Tetragonal Bi2ScTiO6 from first principles

This crystal was modelled from LaAlO3 (I4/mcm) by replacing Al by Ti, then replacing 50% of the Ti by Sc in an ordered pattern, then replacing La by Bi.

The DFT code relaxed the cell in PBE, with the DFT code's soft PAW datasets, plane waves to 420 eV, Gaussian smearing of 0.1 eV. A copy was also relaxed with the machine-learned potential MACE-MPA-0.

Computing times, on virtual CPUs of a shared Intel Xeon (Granite Rapids) server
Method | k-points | One run
PBE | 7×7×7 | 75 s on 1 CPU
r2SCAN | 7×7×7 | 57 s on 1 CPU
MACE-MPA-0 | n/a | 1.3 s on 1 CPU
One run is the wall time to compute the 10-atom cell from scratch, at fixed geometry with those k-points, plus any analysis of its bands, orbitals and charges, which differs between methods.

A machine-learned potential finds that this structure, once disturbed, distorts and gains at least 50 meV per atom. The density of states is a broadened average over interpolated bands, and can be 20% or more from the value at the Fermi level itself. A review of the runs doubts the density of states from r2SCAN, as a missing or small moment may come from starting with too little spin, or none.

Property | PBE | MACE-MPA-0
Formation energy (eV/atom) | −2.131 | −2.326
Volume per atom (Å³) | 12.84 | 12.80
Density of states at E_F (states/eV per atom) | 0.34 | n/a

It has no band gap in PBE, and the states at the Fermi level are mainly Bi p and Ti d.

At 0 K, MACE-MPA-0 finds it unstable, with imaginary vibration at the zone centre (down to 102i cm⁻¹).

The crystal is tetragonal (I4/m). Its primitive cell in JSON:
{"lattice_angstrom": [[-2.8015, 2.8015, 4.091], [2.8015, -2.8015, 4.091], [2.8015, 2.8015, -4.091]], "species": ["O", "O", "O", "O", "O", "O", "Sc", "Ti", "Bi", "Bi"], "fractional": [[0.8097, 0.3267, 0.1364], [0.1903, 0.6733, 0.8636], [0.3267, 0.1903, 0.517], [0.6733, 0.8097, 0.483], [0.7437, 0.7437, 0.0], [0.2563, 0.2563, 0.0], [0.0, 0.0, 0.0], [0.5, 0.5, 0.0], [0.75, 0.25, 0.5], [0.25, 0.75, 0.5]]}